Relaxed structures: La2RhPt3Si4

In La2RhPt3Si4, every Si atom was replaced by Ge, Sn or Pb. Each began in the structure of La2RhPt3Si4, and the atoms and the lattice relaxed within its symmetry.

La2RhPt3Si4 (P-4m2), relaxed in PBEsol (VASP):
{"group": "P-4m2", "cell": {"a": 4.214, "c": 9.94}, "sites": [["La", "2g", 0, 0.5, 0.2561], ["Pt", "1b", 0.5, 0.5, 0], ["Pt", "2g", 0, 0.5, 0.6229], ["Rh", "1a", 0, 0, 0], ["Si", "1c", 0.5, 0.5, 0.5], ["Si", "1d", 0, 0, 0.5], ["Si", "2g", 0, 0.5, 0.8709]]}

La2RhPt3Ge4 (P-4m2), relaxed in PBEsol (VASP):
{"group": "P-4m2", "cell": {"a": 4.302, "c": 10.152}, "sites": [["Ge", "1c", 0.5, 0.5, 0.5], ["Ge", "1d", 0, 0, 0.5], ["Ge", "2g", 0, 0.5, 0.8715], ["La", "2g", 0, 0.5, 0.2546], ["Pt", "1b", 0.5, 0.5, 0], ["Pt", "2g", 0, 0.5, 0.6277], ["Rh", "1a", 0, 0, 0]]}

La2RhPt3Sn4 (P-4m2), relaxed in PBEsol (VASP):
{"group": "P-4m2", "cell": {"a": 4.527, "c": 10.731}, "sites": [["La", "2g", 0, 0.5, 0.245], ["Pt", "1b", 0.5, 0.5, 0], ["Pt", "2g", 0, 0.5, 0.6321], ["Rh", "1a", 0, 0, 0], ["Sn", "1c", 0.5, 0.5, 0.5], ["Sn", "1d", 0, 0, 0.5], ["Sn", "2g", 0, 0.5, 0.874]]}

La2RhPt3Pb4 (P-4m2), unstable to distortion according to a learned potential, relaxed in PBEsol (VASP):
{"group": "P-4m2", "cell": {"a": 4.598, "c": 11.149}, "sites": [["La", "2g", 0, 0.5, 0.238], ["Pb", "1c", 0.5, 0.5, 0.5], ["Pb", "1d", 0, 0, 0.5], ["Pb", "2g", 0, 0.5, 0.875], ["Pt", "1b", 0.5, 0.5, 0], ["Pt", "2g", 0, 0.5, 0.6391], ["Rh", "1a", 0, 0, 0]]}

La2RhPt3Ge4 (P-4m2), held on the lattice of La2RhPt3Si4, relaxed in r2SCAN (VASP):
{"group": "P-4m2", "cell": {"a": 4.249, "c": 9.992}, "sites": [["Ge", "1c", 0.5, 0.5, 0.5], ["Ge", "1d", 0, 0, 0.5], ["Ge", "2g", 0, 0.5, 0.8707], ["La", "2g", 0, 0.5, 0.2549], ["Pt", "1b", 0.5, 0.5, 0], ["Pt", "2g", 0, 0.5, 0.6267], ["Rh", "1a", 0, 0, 0]]}

La2RhPt3Ge4 (P-4m2), held on the lattice of La2RhPt3Si4, relaxed in PBEsol (VASP):
{"group": "P-4m2", "cell": {"a": 4.214, "c": 9.938}, "sites": [["Ge", "1c", 0.5, 0.5, 0.5], ["Ge", "1d", 0, 0, 0.5], ["Ge", "2g", 0, 0.5, 0.8698], ["La", "2g", 0, 0.5, 0.2545], ["Pt", "1b", 0.5, 0.5, 0], ["Pt", "2g", 0, 0.5, 0.6275], ["Rh", "1a", 0, 0, 0]]}
